Relaxed structures: TaWS4

One point defect at a time was put into TaWS4: S-on-Ta antisite; W vacancy; S-on-W antisite. The perfect cell has 36 atoms. Its lattice was held, and the atoms relaxed.

A neutral S-on-Ta antisite in TaWS4 (P-3m1), 36-atom cell, relaxed in PBE+D3(BJ) (VASP):
{"group": "P31m", "cell": {"a": 5.59, "c": 24.09}, "sites": [["S", "1a", 0, 0, 0.3072], ["S", "1a", 0, 0, 0.4393], ["S", "1a", 0, 0, 0.5923], ["S", "1a", 0, 0, 0.8135], ["S", "1a", 0, 0, 0.9418], ["S", "2b", "1/3", "2/3", 0.307], ["S", "2b", "1/3", "2/3", 0.4388], ["S", "2b", "1/3", "2/3", 0.8132], ["S", "2b", "1/3", "2/3", 0.9418], ["S", "3c", 0, 0.645, 0.5592], ["S", "3c", 0, 0.6667, 0.0604], ["S", "3c", 0, 0.6667, 0.1888], ["S", "3c", 0, 0.6719, 0.6945], ["Ta", "2b", "1/3", "2/3", 0.635], ["Ta", "3c", 0, 0.6667, 0.3729], ["W", "1a", 0, 0, 0.1245], ["W", "2b", "1/3", "2/3", 0.1246], ["W", "3c", 0, 0.6666, 0.8776]]}

A neutral W vacancy in TaWS4 (P-3m1), 36-atom cell, relaxed in PBE+D3(BJ) (VASP):
35
Lattice="4.8412 2.795 0 0 -5.5901 0 0 0 -24.0897" pbc="T T T"
S 3.214 -3.724 -22.637
S 1.6 -0.929 -22.642
S 4.828 -0.929 -22.644
W 1.6 -4.656 -21.093
W 3.214 -1.86 -21.093
W 4.828 0.935 -21.093
S 3.214 -3.724 -19.545
S 1.6 -0.929 -19.545
S 4.828 -0.929 -19.546
S 1.6 -4.655 -16.65
S 3.214 -1.86 -16.65
S 4.828 0.935 -16.65
Ta 3.214 -3.724 -15.058
Ta 1.6 -0.929 -15.058
Ta 4.828 -0.929 -15.058
S 1.6 -4.656 -13.469
S 3.214 -1.86 -13.469
S 4.828 0.935 -13.469
S 3.214 -3.724 -10.583
S 1.6 -0.929 -10.585
S 4.828 -0.929 -10.581
Ta 1.601 -4.656 -8.993
Ta 3.213 -1.861 -8.993
Ta 4.828 0.935 -8.993
S 3.214 -3.724 -7.403
S 1.6 -0.929 -7.404
S 4.828 -0.929 -7.397
S 0.059 -1.792 -4.502
S 3.118 -1.832 -4.502
S 1.624 0.837 -4.502
W 3.214 -3.724 -3.307
W 1.6 -0.929 -2.688
S 3.194 -1.954 -1.493
S 1.692 0.964 -1.493
S 4.756 0.999 -1.493

A neutral S-on-W antisite in TaWS4 (P-3m1), 36-atom cell, relaxed in PBE+D3(BJ) (VASP):
{"group": "P31m", "cell": {"a": 5.59, "c": 24.09}, "sites": [["S", "1a", 0, 0, 0.1538], ["S", "1a", 0, 0, 0.3083], ["S", "1a", 0, 0, 0.4404], ["S", "1a", 0, 0, 0.811], ["S", "1a", 0, 0, 0.9393], ["S", "2b", "1/3", "2/3", 0.3086], ["S", "2b", "1/3", "2/3", 0.4405], ["S", "2b", "1/3", "2/3", 0.811], ["S", "2b", "1/3", "2/3", 0.9396], ["S", "3c", 0, 0.6478, 0.188], ["S", "3c", 0, 0.6557, 0.0568], ["S", "3c", 0, 0.6667, 0.6915], ["S", "3c", 0, 0.6667, 0.5594], ["Ta", "1a", 0, 0, 0.6254], ["Ta", "2b", "1/3", "2/3", 0.6254], ["Ta", "3c", 0, 0.6667, 0.3747], ["W", "2b", "1/3", "2/3", 0.1172], ["W", "3c", 0, 0.6666, 0.8753]]}
